Relaxed structures: Pb3Zr2TiO9

In Pb3Zr2TiO9, one Pb atom in 9 (7-fold site) was replaced by Ag or Bi. All runs used one cell of 45 atoms, in which the atoms and the lattice relaxed.

Ag substituting for Pb (7-fold site) in Pb3Zr2TiO9 (Cm), 1 in 9, spin-polarized, relaxed in r2SCAN:
45
Lattice="5.8832 0 -4.1644 -2.8288 -8.5978 -4.2063 -2.8288 8.5978 -4.2063" pbc="T T T"
Zr 0.515 -2.811 -10.668
Zr 0.515 2.811 -10.668
Ti -2.346 0 -10.585
O -2.38 0 -8.821
O 0.71 -2.54 -8.666
O 0.71 2.54 -8.666
Pb -2.634 -2.678 -8.384
Pb -5.57 0 -8.447
Pb -2.634 2.678 -8.384
Ag 0.185 0 -8.009
O 1.907 -7.24 -6.758
O 1.907 7.24 -6.758
O -0.844 -4.361 -6.735
O -3.766 -4.19 -6.67
O 2.047 -4.24 -6.725
O -3.714 -1.401 -6.721
O -0.985 -1.332 -6.711
O -0.985 1.332 -6.711
O -3.714 1.401 -6.721
O -3.766 4.19 -6.67
O 2.047 4.24 -6.725
O -0.844 4.361 -6.735
O 2.147 -1.432 -6.601
O 2.147 1.432 -6.601
Zr -2.455 -5.711 -6.514
Zr 0.476 -2.856 -6.496
Zr 0.476 2.856 -6.496
Zr -2.455 5.711 -6.514
Ti -2.51 0 -6.371
Ti 3.374 0 -6.407
O -2.445 0 -4.582
O 3.497 0 -4.611
O -2.255 -5.885 -4.501
O 0.588 -2.77 -4.493
O 0.588 2.77 -4.493
O -2.255 5.885 -4.501
Pb -2.704 -2.677 -4.17
Pb 3.124 -2.655 -4.164
Pb -2.704 2.677 -4.17
Pb 3.124 2.655 -4.164
Pb 0.305 0 -4.089
O 1.994 -1.381 -2.56
O 1.994 1.381 -2.56
O -0.994 -1.344 -2.549
O -0.994 1.344 -2.549

Ag substituting for Pb (7-fold site) in Pb3Zr2TiO9 (Cm), 1 in 9, spin-polarized, relaxed in PBEsol:
45
Lattice="5.8637 0 -4.1282 -2.8213 -8.5521 -4.1722 -2.8213 8.5521 -4.1722" pbc="T T T"
Zr 0.51 -2.791 -10.592
Zr 0.51 2.791 -10.592
Ti -2.343 0 -10.511
O -2.379 0 -8.736
O 0.702 -2.449 -8.594
O 0.702 2.449 -8.594
Pb -5.539 0 -8.41
Pb -2.596 -2.655 -8.319
Pb -2.596 2.655 -8.319
Ag 0.159 0 -7.948
O 1.885 -7.194 -6.707
O -0.853 -4.325 -6.709
O 2.026 -4.225 -6.687
O -3.702 -1.395 -6.659
O -0.994 -1.331 -6.652
O -0.994 1.331 -6.652
O -3.702 1.395 -6.659
O 2.026 4.225 -6.687
O -0.853 4.325 -6.709
O 1.885 7.194 -6.707
O -3.765 -4.168 -6.583
O -3.765 4.168 -6.583
Zr -2.442 -5.678 -6.466
Zr 0.475 -2.832 -6.452
O 2.149 -1.436 -6.506
O 2.149 1.436 -6.506
Zr 0.475 2.832 -6.452
Zr -2.442 5.678 -6.466
Ti -2.504 0 -6.317
Ti 3.363 0 -6.347
O -2.24 -5.862 -4.455
O 0.553 -2.751 -4.455
O -2.432 0 -4.517
O 3.485 0 -4.543
O 0.553 2.751 -4.455
O -2.24 5.862 -4.455
Pb -2.682 -2.652 -4.152
Pb 3.133 -2.63 -4.151
Pb 3.133 2.63 -4.151
Pb -2.682 2.652 -4.152
Pb 0.306 0 -4.07
O 1.978 -1.374 -2.536
O -0.99 -1.337 -2.507
O -0.99 1.337 -2.507
O 1.978 1.374 -2.536

Ag substituting for Pb (7-fold site) in Pb3Zr2TiO9 (Cm), 1 in 9, spin-polarized, relaxed in r2SCAN+rVV10:
45
Lattice="5.8618 0 -4.1259 -2.828 -8.5731 -4.1807 -2.828 8.5731 -4.1807" pbc="T T T"
Zr 0.494 -2.801 -10.596
Zr 0.494 2.801 -10.596
Ti -2.357 0 -10.522
O -2.391 0 -8.749
O 0.696 -2.487 -8.599
O 0.696 2.487 -8.599
Pb -5.552 0 -8.418
Pb -2.624 -2.667 -8.341
Pb -2.624 2.667 -8.341
Ag 0.165 0 -7.977
O 1.884 -7.218 -6.707
O -0.859 -4.344 -6.699
O 2.024 -4.23 -6.683
O -3.713 -1.399 -6.677
O -0.997 -1.327 -6.659
O -0.997 1.327 -6.659
O -3.713 1.399 -6.677
O 2.024 4.23 -6.683
O -0.859 4.344 -6.699
O 1.884 7.218 -6.707
O -3.773 -4.177 -6.608
O -3.773 4.177 -6.608
Zr -2.458 -5.692 -6.474
Zr 0.463 -2.845 -6.455
O 2.137 -1.436 -6.525
O 2.137 1.436 -6.525
Zr 0.463 2.845 -6.455
Zr -2.458 5.692 -6.474
Ti 3.354 0 -6.354
Ti -2.516 0 -6.332
O 3.477 0 -4.55
O -2.248 -5.873 -4.463
O 0.566 -2.759 -4.455
O -2.454 0 -4.533
O 0.566 2.759 -4.455
O -2.248 5.873 -4.463
Pb -2.691 -2.662 -4.159
Pb -2.691 2.662 -4.159
Pb 3.123 -2.639 -4.149
Pb 0.306 0 -4.075
Pb 3.123 2.639 -4.149
O 1.981 -1.378 -2.537
O -0.996 -1.337 -2.52
O -0.996 1.337 -2.52
O 1.981 1.378 -2.537

Bi substituting for Pb (7-fold site) in Pb3Zr2TiO9 (Cm), 1 in 9, spin-polarized, relaxed in r2SCAN:
45
Lattice="5.8649 0 -4.1848 -2.8222 -8.6567 -4.2295 -2.8222 8.6567 -4.2295" pbc="T T T"
Zr 0.523 -2.876 -10.716
Zr 0.523 2.876 -10.716
Ti -2.347 0 -10.624
O -2.325 0 -8.848
O 0.671 -2.756 -8.725
O 0.671 2.756 -8.725
Pb -2.647 -2.714 -8.424
Pb -5.497 0 -8.372
Pb -2.647 2.714 -8.424
Bi 0.433 0 -8.055
O 1.911 -7.271 -6.77
O -3.711 -4.204 -6.76
O -3.728 -1.398 -6.767
O -0.92 -1.327 -6.814
O 1.925 -1.317 -6.847
O -0.92 1.327 -6.814
O 1.925 1.317 -6.847
O -3.728 1.398 -6.767
O -3.711 4.204 -6.76
O 1.911 7.271 -6.77
O -0.822 -4.451 -6.728
O 2.104 -4.179 -6.72
O 2.104 4.179 -6.72
O -0.822 4.451 -6.728
Zr -2.463 -5.782 -6.529
Zr 0.448 -2.929 -6.502
Ti -2.462 0 -6.451
Zr 0.448 2.929 -6.502
Zr -2.463 5.782 -6.529
Ti 3.391 0 -6.407
O -2.404 0 -4.675
O 3.38 0 -4.597
O -2.28 -5.898 -4.521
O 0.611 -2.758 -4.511
O 0.611 2.758 -4.511
O -2.28 5.898 -4.521
Pb -2.698 -2.706 -4.191
Pb -2.698 2.706 -4.191
Pb 3.114 -2.652 -4.143
Pb 0.327 0 -4.069
Pb 3.114 2.652 -4.143
O -1.058 -1.394 -2.557
O -1.058 1.394 -2.557
O 1.963 -1.38 -2.525
O 1.963 1.38 -2.525

Bi substituting for Pb (7-fold site) in Pb3Zr2TiO9 (Cm), 1 in 9, spin-polarized, relaxed in PBEsol:
45
Lattice="5.8092 0 -4.1614 -2.8065 -8.5985 -4.2215 -2.8065 8.5985 -4.2215" pbc="T T T"
Zr 0.512 -2.835 -10.676
Zr 0.512 2.835 -10.676
Ti -2.323 0 -10.605
O -2.301 0 -8.829
O 0.619 -2.67 -8.691
O 0.619 2.67 -8.691
Pb -2.561 -2.717 -8.369
Pb -2.561 2.717 -8.369
Pb 0.347 -5.935 -8.321
Pb -5.301 0 -8.339
Pb 0.347 5.935 -8.321
Bi 0.446 0 -8.071
O 1.855 -7.218 -6.771
O -3.74 -1.371 -6.787
O -0.951 -1.326 -6.793
O 1.922 -1.315 -6.79
O -0.951 1.326 -6.793
O 1.922 1.315 -6.79
O -3.74 1.371 -6.787
O 1.855 7.218 -6.771
O -0.878 -4.379 -6.748
O 2.022 -4.203 -6.727
O 2.022 4.203 -6.727
O -0.878 4.379 -6.748
Zr -2.442 -5.756 -6.501
Zr 0.441 -2.894 -6.472
Zr 0.441 2.894 -6.472
Zr -2.442 5.756 -6.501
Ti -2.425 0 -6.414
Ti 3.363 0 -6.383
O -2.44 0 -4.638
O 3.281 0 -4.602
O -2.295 -5.857 -4.511
O 0.545 -2.723 -4.492
O 0.545 2.723 -4.492
O -2.295 5.857 -4.511
Pb -2.609 -2.713 -4.155
Pb -2.609 2.713 -4.155
Pb 0.418 0 -4.085
O -0.93 -4.389 -2.533
O -1.107 -1.386 -2.541
O 1.92 -1.365 -2.522
O -1.107 1.386 -2.541
O 1.92 1.365 -2.522
O -0.93 4.389 -2.533

Bi substituting for Pb (7-fold site) in Pb3Zr2TiO9 (Cm), 1 in 9, spin-polarized, relaxed in r2SCAN+rVV10:
45
Lattice="5.8211 0 -4.1506 -2.817 -8.6295 -4.2173 -2.817 8.6295 -4.2173" pbc="T T T"
Zr 0.492 -2.861 -10.662
Zr 0.492 2.861 -10.662
Ti -2.349 0 -10.591
O -2.342 0 -8.81
O 0.639 -2.719 -8.674
O 0.639 2.719 -8.674
Pb -2.625 -2.713 -8.394
Pb -2.625 2.713 -8.394
Pb 0.298 -5.982 -8.339
Pb -5.361 0 -8.323
Pb 0.298 5.982 -8.339
Bi 0.437 0 -8.037
O -3.755 -1.377 -6.775
O -0.949 -1.325 -6.784
O 1.904 -1.313 -6.793
O -0.949 1.325 -6.784
O 1.904 1.313 -6.793
O -3.755 1.377 -6.775
O 1.865 -7.244 -6.743
O -0.843 -4.435 -6.709
O -3.711 -4.189 -6.737
O 2.068 -4.169 -6.688
O -3.711 4.189 -6.737
O 2.068 4.169 -6.688
O -0.843 4.435 -6.709
O 1.865 7.244 -6.743
Zr -2.466 -5.769 -6.5
Zr 0.426 -2.915 -6.469
Zr 0.426 2.915 -6.469
Zr -2.466 5.769 -6.5
Ti -2.448 0 -6.425
Ti 3.359 0 -6.365
O -2.441 0 -4.645
O 3.296 0 -4.568
O -2.286 -5.874 -4.501
O 0.577 -2.739 -4.483
O 0.577 2.739 -4.483
O -2.286 5.874 -4.501
Pb -2.658 -2.703 -4.178
Pb -2.658 2.703 -4.178
Pb 0.378 0 -4.066
O -1.092 -1.392 -2.541
O 1.927 -1.37 -2.511
O -1.092 1.392 -2.541
O 1.927 1.37 -2.511
